Mg2LiPd3In2 (P-4m2)

Mg2LiPd3In2 was modelled from MgAg2In (Fm-3m) by replacing Ag by Ni, then replacing 25% of the Ni by Li in an ordered pattern, then replacing Ni by Pd.

PBE: plane-wave DFT (GPAW), gave the structure
MACE-MPA-0: machine-learned potential, relaxed for itself

Computing times, on virtual CPUs of a shared server
Method | k-points | One run
PBE (GPAW) | 9×9×6 | 95 s on 6 CPUs
r2SCAN+rVV10 (VASP) | 9×9×6 | not given
MACE-MPA-0 | n/a | under 1 s on 1 CPU
One run is the wall time to compute the 8-atom cell from scratch, at fixed geometry with those k-points, plus any analysis of its bands, orbitals and charges, which differs between methods.

The density of states is a broadened average over interpolated bands, and can be 20% or more from the value at the Fermi level itself.

The crystal is tetragonal (P-4m2). Its primitive cell in POSCAR format:
Mg2LiPd3In2
1.0
0 4.6091 0
-4.6091 0 0
0 0 6.4905
Mg Li Pd In
2 1 3 2
Direct
0 0 0.5094
0.5 0.5 0.9906
0 0.5 0.25
0.5 0 0.75
0 0.5 0.75
0.5 0 0.25
0 0 0.0007
0.5 0.5 0.4993

Formation energy (eV/atom): PBE gives −0.590, MACE-MPA-0 gives −0.596
Volume per atom (Å³): PBE gives 17.24, MACE-MPA-0 gives 17.18
Bulk modulus (GPa): MACE-MPA-0 gives 81
Density of states at E_F (states/eV per atom): PBE gives 0.34

It has no band gap in PBE.

At 0 K, MACE-MPA-0 finds no imaginary vibration in a supercell of 64 atoms.